Relaxed structures: FeNi

Films of FeNi with (11-20) faces were cut to different thicknesses. Each has the bulk's composition, and bare surfaces. Indices refer to the conventional cell of the ordered crystal (R-3m). On the cubic axes of the simpler crystal in which Fe and Ni aren't told apart, (11-20) is of the type {110}. The in-plane lattice was held at the bulk's, and all atoms relaxed.

The (11-20) surface of FeNi (R-3m), 8.8 Å film, spin-polarized, relaxed in PBE (VASP):
14
Lattice="4.379 0.0025 0 -1.4478 4.1101 0 0 0 20.568" pbc="T T F"
Fe -0.724 2.055 6.541
Ni 2.19 0.001 6.645
Fe 0 0 7.714
Ni 1.466 2.056 7.722
Fe -0.724 2.055 8.997
Ni 2.19 0.001 9.052
Fe 0 0 10.284
Ni 1.466 2.056 10.284
Ni 2.19 0.001 11.516
Fe -0.724 2.055 11.571
Ni 1.466 2.056 12.846
Fe 0 0 12.854
Ni 2.19 0.001 13.923
Fe -0.724 2.055 14.027
